Relaxed structures: SrNi2F6

Films of SrNi2F6 with (11-20) faces were cut to different thicknesses. Each has the bulk's composition, and bare surfaces. Indices refer to the conventional cell of the ordered crystal (P-31m). The in-plane lattice was held at the bulk's, and all atoms relaxed.

SrNi2F6 (P-31m), spin-polarized, relaxed in PBEsol:
{"group": "P-31m", "cell": {"a": 5.218, "c": 5.212}, "sites": [["F", "6k", 0, 0.3632, 0.2885], ["Ni", "2d", "1/3", "2/3", 0.5], ["Sr", "1a", 0, 0, 0]]}

The (11-20) surface of SrNi2F6 (P-31m), 5.2 Å film, spin-polarized, relaxed in HSE06:
18
Lattice="5.2367 0 0 0 9.137 0 0 0 17.5047" pbc="T T F"
F 1.217 2.871 6.688
F 1.217 6.266 6.688
F 0.997 0 7.255
Ni 2.227 1.524 7.518
Ni 2.227 7.613 7.518
F 3.432 0 7.905
Sr 0.125 4.569 7.857
F 3.641 2.821 8.105
F 3.641 6.316 8.105
F 1.595 1.748 9.4
F 1.595 7.389 9.4
Sr 5.112 0 9.647
F 1.805 4.569 9.599
Ni 3.01 3.044 9.987
Ni 3.01 6.093 9.987
F 4.24 4.569 10.249
F 4.019 1.697 10.817
F 4.019 7.44 10.817

The (11-20) surface of SrNi2F6 (P-31m), 5.2 Å film, spin-polarized, relaxed in PBEsol:
18
Lattice="5.2121 0 0 0 9.038 0 0 0 17.5047" pbc="T T F"
F 1.185 2.823 6.696
F 1.185 6.215 6.696
F 0.944 0 7.283
Ni 2.187 1.501 7.545
Ni 2.187 7.537 7.545
F 3.388 0 7.946
Sr 0.129 4.519 7.872
F 3.606 2.801 8.082
F 3.606 6.237 8.082
F 1.606 1.718 9.423
F 1.606 7.32 9.423
Sr 5.083 0 9.633
F 1.825 4.519 9.559
Ni 3.025 3.018 9.959
Ni 3.025 6.02 9.959
F 4.268 4.519 10.222
F 4.027 1.696 10.808
F 4.027 7.342 10.808

The (11-20) surface of SrNi2F6 (P-31m), 5.2 Å film, spin-polarized, relaxed in r2SCAN:
18
Lattice="5.2441 0 0 0 9.0634 0 0 0 17.5047" pbc="T T F"
F 1.22 2.845 6.691
F 1.22 6.219 6.691
F 0.971 0 7.275
Ni 2.221 1.509 7.531
Ni 2.221 7.554 7.531
F 3.419 0 7.931
Sr 0.122 4.532 7.872
F 3.654 2.782 8.102
F 3.654 6.281 8.102
F 1.59 1.75 9.403
F 1.59 7.314 9.403
Sr 5.122 0 9.633
F 1.825 4.532 9.574
Ni 3.023 3.023 9.974
Ni 3.023 6.041 9.974
F 4.273 4.532 10.23
F 4.024 1.687 10.814
F 4.024 7.376 10.814

The (11-20) surface of SrNi2F6 (P-31m), 7.8 Å film, spin-polarized, relaxed in HSE06:
27
Lattice="5.2367 0 0 0 9.137 0 0 0 20.1139" pbc="T T F"
F 1.434 2.89 6.593
F 1.434 6.247 6.593
F 1.531 0 6.678
Ni 2.437 1.513 7.458
Sr 0.081 4.569 7.494
Ni 2.437 7.624 7.458
F 3.618 0 8.132
F 3.63 2.915 8.292
F 3.63 6.222 8.292
F 1.463 1.686 9.184
F 1.463 7.451 9.184
F 1.456 4.569 9.449
Sr 0 0 10.057
Ni 2.618 3.053 10.057
Ni 2.618 6.084 10.057
F 3.781 4.569 10.665
F 3.774 1.686 10.93
F 3.774 7.451 10.93
F 1.607 2.915 11.822
F 1.607 6.222 11.822
F 1.619 0 11.982
Sr 5.156 4.569 12.62
Ni 2.8 1.513 12.656
Ni 2.8 7.624 12.656
F 3.706 0 13.436
F 3.802 2.89 13.521
F 3.802 6.247 13.521

The (11-20) surface of SrNi2F6 (P-31m), 7.8 Å film, spin-polarized, relaxed in PBEsol:
27
Lattice="5.2121 0 0 0 9.038 0 0 0 20.1139" pbc="T T F"
F 1.44 2.855 6.62
F 1.44 6.183 6.62
F 1.521 0 6.708
Ni 2.43 1.492 7.493
Sr 0.086 4.519 7.514
Ni 2.43 7.546 7.493
F 3.6 0 8.174
F 3.618 2.893 8.314
F 3.618 6.145 8.314
F 1.451 1.678 9.191
F 1.451 7.36 9.191
F 1.435 4.519 9.457
Sr 0 0 10.057
Ni 2.606 3.028 10.057
Ni 2.606 6.01 10.057
F 3.777 4.519 10.657
F 3.761 1.678 10.923
F 3.761 7.36 10.923
F 1.595 2.893 11.8
F 1.595 6.145 11.8
F 1.612 0 11.94
Ni 2.782 1.492 12.621
Sr 5.126 4.519 12.6
Ni 2.782 7.546 12.621
F 3.691 0 13.406
F 3.773 2.855 13.494
F 3.773 6.183 13.494

The (11-20) surface of SrNi2F6 (P-31m), 7.8 Å film, spin-polarized, relaxed in r2SCAN:
27
Lattice="5.2441 0 0 0 9.0634 0 0 0 20.1139" pbc="T T F"
F 1.444 2.869 6.613
F 1.444 6.195 6.613
F 1.454 0 6.771
Ni 2.427 1.5 7.493
Sr 0.066 4.532 7.516
Ni 2.427 7.564 7.493
F 3.595 0 8.171
F 3.633 2.891 8.305
F 3.633 6.173 8.305
F 1.446 1.697 9.199
F 1.446 7.367 9.199
F 1.441 4.532 9.468
Sr 0 0 10.057
Ni 2.622 3.038 10.057
Ni 2.622 6.025 10.057
F 3.804 4.532 10.646
F 3.798 1.697 10.915
F 3.798 7.367 10.915
F 1.611 2.891 11.808
F 1.611 6.173 11.808
F 1.649 0 11.943
Ni 2.818 1.5 12.621
Sr 5.178 4.532 12.598
Ni 2.818 7.564 12.621
F 3.79 0 13.342
F 3.8 2.869 13.501
F 3.8 6.195 13.501

The (11-20) surface of SrNi2F6 (P-31m), 10.4 Å film, spin-polarized, relaxed in HSE06:
36
Lattice="5.2367 0 0 0 9.137 0 0 0 22.7232" pbc="T T F"
F 1.449 2.9 6.578
F 1.449 6.237 6.578
F 1.496 0 6.684
Ni 2.427 1.514 7.446
Ni 2.427 7.623 7.446
Sr 0.086 4.569 7.485
F 3.611 0 8.086
F 3.667 2.884 8.296
F 3.667 6.253 8.296
F 1.468 1.679 9.176
F 1.468 7.458 9.176
F 1.531 4.569 9.375
Sr 5.171 0 10.001
Ni 2.645 3.051 10.048
Ni 2.645 6.086 10.048
F 3.791 4.569 10.727
F 3.692 1.635 10.985
F 3.692 7.502 10.985
F 1.545 2.933 11.738
F 1.545 6.204 11.738
F 1.446 0 11.996
Ni 2.591 1.517 12.675
Sr 0.066 4.569 12.722
Ni 2.591 7.62 12.675
F 3.706 0 13.348
F 3.769 2.89 13.548
F 3.769 6.247 13.548
F 1.57 1.685 14.428
F 1.57 7.452 14.428
F 1.626 4.569 14.638
Sr 5.151 0 15.238
Ni 2.809 3.055 15.277
Ni 2.809 6.082 15.277
F 3.741 4.569 16.039
F 3.788 1.668 16.145
F 3.788 7.469 16.145

The (11-20) surface of SrNi2F6 (P-31m), 10.4 Å film, spin-polarized, relaxed in PBEsol:
36
Lattice="5.2121 0 0 0 9.038 0 0 0 22.7232" pbc="T T F"
F 1.45 2.868 6.621
F 1.45 6.17 6.621
F 1.459 0 6.75
Ni 2.413 1.494 7.495
Sr 0.088 4.519 7.529
Ni 2.413 7.544 7.495
F 3.588 0 8.128
F 3.658 2.857 8.333
F 3.658 6.181 8.333
F 1.46 1.672 9.203
F 1.46 7.366 9.203
F 1.522 4.519 9.399
Sr 5.144 0 10
Ni 2.64 3.022 10.065
Ni 2.64 6.016 10.065
F 3.79 4.519 10.744
F 3.68 1.614 10.99
F 3.68 7.424 10.99
F 1.532 2.905 11.733
F 1.532 6.133 11.733
F 1.422 0 11.98
Ni 2.572 1.497 12.658
Sr 0.068 4.519 12.723
Ni 2.572 7.541 12.658
F 3.69 0 13.325
F 3.752 2.847 13.52
F 3.752 6.191 13.52
F 1.554 1.662 14.391
F 1.554 7.376 14.391
F 1.625 4.519 14.596
Sr 5.124 0 15.195
Ni 2.799 3.025 15.228
Ni 2.799 6.013 15.228
F 3.753 4.519 15.973
F 3.762 1.651 16.102
F 3.762 7.387 16.102

The (11-20) surface of SrNi2F6 (P-31m), 10.4 Å film, spin-polarized, relaxed in r2SCAN:
36
Lattice="5.2441 0 0 0 9.0634 0 0 0 22.7232" pbc="T T F"
F 1.466 2.887 6.612
F 1.466 6.177 6.612
F 1.391 0 6.823
Ni 2.413 1.503 7.494
Sr 0.073 4.532 7.532
Ni 2.413 7.561 7.494
F 3.586 0 8.109
F 3.691 2.839 8.328
F 3.691 6.225 8.328
F 1.46 1.696 9.209
F 1.46 7.368 9.209
F 1.559 4.532 9.382
Sr 5.176 0 9.975
Ni 2.668 3.032 10.066
Ni 2.668 6.031 10.066
F 3.837 4.532 10.729
F 3.691 1.604 10.988
F 3.691 7.46 10.988
F 1.553 2.928 11.736
F 1.553 6.135 11.736
F 1.407 0 11.994
Ni 2.577 1.499 12.657
Sr 0.068 4.532 12.749
Ni 2.577 7.564 12.657
F 3.685 0 13.341
F 3.784 2.836 13.514
F 3.784 6.227 13.514
F 1.553 1.693 14.395
F 1.553 7.37 14.395
F 1.658 4.532 14.614
Sr 5.171 0 15.191
Ni 2.831 3.029 15.23
Ni 2.831 6.034 15.23
F 3.854 4.532 15.9
F 3.778 1.645 16.111
F 3.778 7.419 16.111
